Crystal record: Ti4CoNiAl5 (Pm)

This crystal was modelled from Ti4Co2Al5 (P2/m) by replacing 50% of the Co by Ni in an ordered pattern.

Our DFT code relaxed the cell in r2SCAN, with our DFT code's soft PAW datasets, plane waves to 500 eV, Gaussian smearing of 0.1 eV. A copy was also relaxed with the hybrid HSE06 (our DFT code) and PBEsol (our DFT code).

Computing times, on virtual CPUs of a shared AMD EPYC server
Method | k-points | One run
r2SCAN (our DFT code) | 5×10×4 | 2 min on 1 CPU
PBEsol (our DFT code) | 5×10×4 | 77 s on 1 CPU
r2SCAN (our DFT code, second run) | 5×10×4 | 90 s on 1 CPU
MS-PBEl (VASP) | 5×10×4 | not given
HSEsol (our DFT code) | 5×10×4 | 3.4 min on 4 CPUs
HSE06 (our DFT code) | 5×10×4 | 4.3 min on 6 CPUs
One run is the wall time to compute the 11-atom cell from scratch, at fixed geometry with those k-points, plus any analysis of its bands, orbitals and charges, which differs between methods.

The properties listed below are for a state with no moment on Co or Ni. HSE06 tends to make a metal's bands too wide and its moments too large, so a GGA is often nearer to measurement. The density of states is a broadened average over interpolated bands, and can be 20% or more from the value at the Fermi level itself.

The crystal is monoclinic (Pm). Its primitive cell in fractional coordinates:
a, b, c = 6.799, 2.969, 8.36 Å; α, β, γ = 90°, 94.39°, 90°
Al 0.998 0.5 0.0004
Al 0.0444 0.5 0.3294
Al 0.9585 0.5 0.6716
Al 0.3376 0.5 0.857
Al 0.6597 0.5 0.1435
Ti 0.2859 0 0.5678
Ti 0.7203 0 0.4408
Ti 0.3136 0 0.14
Ti 0.6827 0 0.8526
Ni 0.4223 0.5 0.3612
Co 0.5769 0.5 0.6357

Formation energy (eV/atom): r2SCAN gives −0.431, HSE06 gives −0.400, PBEsol gives −0.439
Volume per atom (Å³): r2SCAN gives 15.29, HSE06 gives 15.17, PBEsol gives 15.10
Bulk modulus (GPa): r2SCAN gives 125, PBEsol gives 124
Density of states within 0.4 eV of E_F (states/eV per atom): r2SCAN gives 0.55, HSE06 gives 0.38, PBEsol gives 0.62
Shear modulus (GPa): r2SCAN gives 79, PBEsol gives 78

It has no band gap in r2SCAN. It has none in HSEsol or HSE06 either. The force field EAM disagrees on the shear modulus, giving 27 GPa. The machine-learned potential MACE-MPA-0 disagrees on the shear modulus, giving 52 GPa.

At 0 K, PBEsol finds no imaginary vibration at the zone centre.